Computed properties of Ga2Al4As3Bi3 (P3m1)

Ga2Al4As3Bi3 was derived from Ga2B4As3Sb3 (P3m1; itself made from BAs by substitution) by replacing B by Al, then replacing Sb by Bi.

The geometry is from r2SCAN (VASP, 520 eV cutoff) under symmetry constraints. Values from PBEsol (VASP) and the machine-learned potential PET-OMat-S follow a separate relaxation.

Computing times, on virtual CPUs of a shared Intel Xeon server
Method | k-points | One run
r2SCAN (VASP) | 7×7×1 | 3.5 min on 2 CPUs
PBEsol (VASP) | 7×7×1 | 2.5 min on 1 CPU
TASK (VASP) | 7×7×1 | 7.2 min on 1 CPU
r2SCAN+D3(BJ) (VASP) | 7×7×1 | 14 min on 2 CPUs
HSE06 (VASP) | 8×8×1 | 16 min on 16 CPUs
PET-OMat-S | n/a | under 1 s on 1 CPU
One run is the wall time to compute the 12-atom cell from scratch, at fixed geometry with those k-points, plus any analysis of its bands, orbitals and charges, which differs between methods. HSE06 (VASP) takes its exact exchange from every second k-point along each axis.

Optical values are for the mean permittivity over polarisations, from direct transitions, broadened by 0.1 eV or more, and lack excitons, local fields and phonons. They have a k-mesh of their own (10×10×2), which can leave them a few per cent off. In tests on known crystals, the index and extinction at 193 nm were typically 0.1 off, and at times 0.6.

Property | r2SCAN | PBEsol | PET-OMat-S
Formation energy (eV/atom) | −0.193 | −0.067 | −0.083
Volume per atom (Å³) | 27.32 | 27.20 | 28.50
Reflectance at 589 nm (%) | 39.1 | 42.7 | n/a
Refractive index at 589 nm | 4.11 | 4.28 | n/a
Extinction coefficient at 193 nm | 2.43 | 2.25 | n/a
Bulk modulus (GPa) | n/a | n/a | 46

It has no band gap in r2SCAN.

At 0 K, PET-OMat-S finds no imaginary vibration in a supercell of 48 atoms.

data_Ga2Al4As3Bi3
_symmetry_space_group_name_H-M 'P3m1'
_symmetry_Int_Tables_number 156
_cell_length_a 4.255
_cell_length_b 4.255
_cell_length_c 20.909
_cell_angle_alpha 90
_cell_angle_beta 90
_cell_angle_gamma 120
loop_
_atom_site_label
_atom_site_fract_x
_atom_site_fract_y
_atom_site_fract_z
Al1 0.6667 0.3333 0.7162
Al2 0.3333 0.6667 0.564
Al3 0 0 0.3828
Al4 0.6667 0.3333 0.2012
Ga1 0 0 0.8681
Ga2 0.3333 0.6667 0.02
As1 0 0 0.9861
As2 0.6667 0.3333 0.8336
As3 0.3333 0.6667 0.6815
Bi1 0 0 0.513
Bi2 0.6667 0.3333 0.3321
Bi3 0.3333 0.6667 0.1513